Relaxed structures: SnSi2

Biaxial strain was applied to SnSi2 in the (110) plane. Positive strain is tensile. The atoms and the rest of the lattice relaxed, so that the only stress is the imposed one.

SnSi2 (I-4m2), -1.6% biaxial strain in the (110) plane, relaxed in r2SCAN (VASP):
{"group": "F222", "cell": {"a": 5.716, "b": 5.883, "c": 17.229}, "sites": [["Si", "4b", 0, 0, 0.5], ["Si", "4c", 0.25, 0.25, 0.25], ["Si", "8h", 0.25, 0.25, 0.5728], ["Sn", "8g", 0, 0, 0.1619]]}

SnSi2 (I-4m2), -1.6% biaxial strain in the (110) plane, relaxed in PBEsol (VASP):
{"group": "F222", "cell": {"a": 5.706, "b": 5.88, "c": 17.155}, "sites": [["Si", "4b", 0, 0, 0.5], ["Si", "4c", 0.25, 0.25, 0.25], ["Si", "8h", 0.25, 0.25, 0.5725], ["Sn", "8g", 0, 0, 0.1617]]}

SnSi2 (I-4m2), -1.6% biaxial strain in the (110) plane, relaxed in LDA (GPAW):
{"group": "F222", "cell": {"a": 5.665, "b": 5.838, "c": 17.02}, "sites": [["Si", "4a", 0, 0, 0], ["Si", "4d", 0.25, 0.25, 0.75], ["Si", "8h", 0.25, 0.25, 0.0728], ["Sn", "8g", 0, 0, 0.3382]]}

SnSi2 (I-4m2), -0.8% biaxial strain in the (110) plane, relaxed in r2SCAN (VASP):
{"group": "F222", "cell": {"a": 5.762, "b": 5.846, "c": 17.369}, "sites": [["Si", "4b", 0, 0, 0.5], ["Si", "4c", 0.25, 0.25, 0.25], ["Si", "8h", 0.25, 0.25, 0.5729], ["Sn", "8g", 0, 0, 0.1619]]}

SnSi2 (I-4m2), -0.8% biaxial strain in the (110) plane, relaxed in PBEsol (VASP):
{"group": "F222", "cell": {"a": 5.753, "b": 5.839, "c": 17.294}, "sites": [["Si", "4b", 0, 0, 0.5], ["Si", "4c", 0.25, 0.25, 0.25], ["Si", "8h", 0.25, 0.25, 0.5727], ["Sn", "8g", 0, 0, 0.1618]]}

SnSi2 (I-4m2), -0.8% biaxial strain in the (110) plane, relaxed in LDA (GPAW):
{"group": "F222", "cell": {"a": 5.711, "b": 5.797, "c": 17.158}, "sites": [["Si", "4b", 0, 0, 0.5], ["Si", "4c", 0.25, 0.25, 0.25], ["Si", "8h", 0.25, 0.25, 0.573], ["Sn", "8g", 0, 0, 0.1619]]}

SnSi2 (I-4m2), +0.8% biaxial strain in the (110) plane, relaxed in r2SCAN (VASP):
{"group": "F222", "cell": {"a": 5.771, "b": 5.855, "c": 17.649}, "sites": [["Si", "4b", 0, 0, 0.5], ["Si", "4d", 0.25, 0.25, 0.75], ["Si", "8h", 0.25, 0.25, 0.0731], ["Sn", "8g", 0, 0, 0.162]]}

SnSi2 (I-4m2), +0.8% biaxial strain in the (110) plane, relaxed in PBEsol (VASP):
{"group": "F222", "cell": {"a": 5.759, "b": 5.845, "c": 17.573}, "sites": [["Si", "4a", 0, 0, 0], ["Si", "4d", 0.25, 0.25, 0.75], ["Si", "8g", 0, 0, 0.3229], ["Sn", "8h", 0.25, 0.25, 0.0881]]}

SnSi2 (I-4m2), +0.8% biaxial strain in the (110) plane, relaxed in LDA (GPAW):
{"group": "F222", "cell": {"a": 5.717, "b": 5.803, "c": 17.435}, "sites": [["Si", "4b", 0, 0, 0.5], ["Si", "4d", 0.25, 0.25, 0.75], ["Si", "8h", 0.25, 0.25, 0.0732], ["Sn", "8g", 0, 0, 0.162]]}

SnSi2 (I-4m2), +1.6% biaxial strain in the (110) plane, relaxed in r2SCAN (VASP):
{"group": "F222", "cell": {"a": 5.734, "b": 5.902, "c": 17.789}, "sites": [["Si", "4b", 0, 0, 0.5], ["Si", "4d", 0.25, 0.25, 0.75], ["Si", "8h", 0.25, 0.25, 0.0731], ["Sn", "8g", 0, 0, 0.162]]}

SnSi2 (I-4m2), +1.6% biaxial strain in the (110) plane, relaxed in PBEsol (VASP):
{"group": "F222", "cell": {"a": 5.718, "b": 5.892, "c": 17.713}, "sites": [["Si", "4a", 0, 0, 0], ["Si", "4d", 0.25, 0.25, 0.75], ["Si", "8g", 0, 0, 0.323], ["Sn", "8h", 0.25, 0.25, 0.0881]]}

SnSi2 (I-4m2), +1.6% biaxial strain in the (110) plane, relaxed in LDA (GPAW):
{"group": "F222", "cell": {"a": 5.676, "b": 5.849, "c": 17.573}, "sites": [["Si", "4b", 0, 0, 0.5], ["Si", "4d", 0.25, 0.25, 0.75], ["Si", "8h", 0.25, 0.25, 0.0733], ["Sn", "8g", 0, 0, 0.1621]]}

SnSi2 (I-4m2), +1.6% biaxial strain in the (110) plane, other dimensions held, relaxed in r2SCAN (VASP):
{"group": "F222", "cell": {"a": 5.809, "b": 5.902, "c": 17.789}, "sites": [["Si", "4b", 0, 0, 0.5], ["Si", "4d", 0.25, 0.25, 0.75], ["Si", "8h", 0.25, 0.25, 0.0732], ["Sn", "8g", 0, 0, 0.162]]}

SnSi2 (I-4m2), +1.6% biaxial strain in the (110) plane, other dimensions held, relaxed in PBEsol (VASP):
{"group": "F222", "cell": {"a": 5.799, "b": 5.892, "c": 17.713}, "sites": [["Si", "4b", 0, 0, 0.5], ["Si", "4d", 0.25, 0.25, 0.75], ["Si", "8h", 0.25, 0.25, 0.0731], ["Sn", "8g", 0, 0, 0.162]]}

SnSi2 (I-4m2), +1.6% biaxial strain in the (110) plane, other dimensions held, relaxed in LDA (GPAW):
{"group": "F222", "cell": {"a": 5.757, "b": 5.849, "c": 17.573}, "sites": [["Si", "4b", 0, 0, 0.5], ["Si", "4c", 0.25, 0.25, 0.25], ["Si", "8g", 0, 0, 0.1767], ["Sn", "8h", 0.25, 0.25, 0.5879]]}
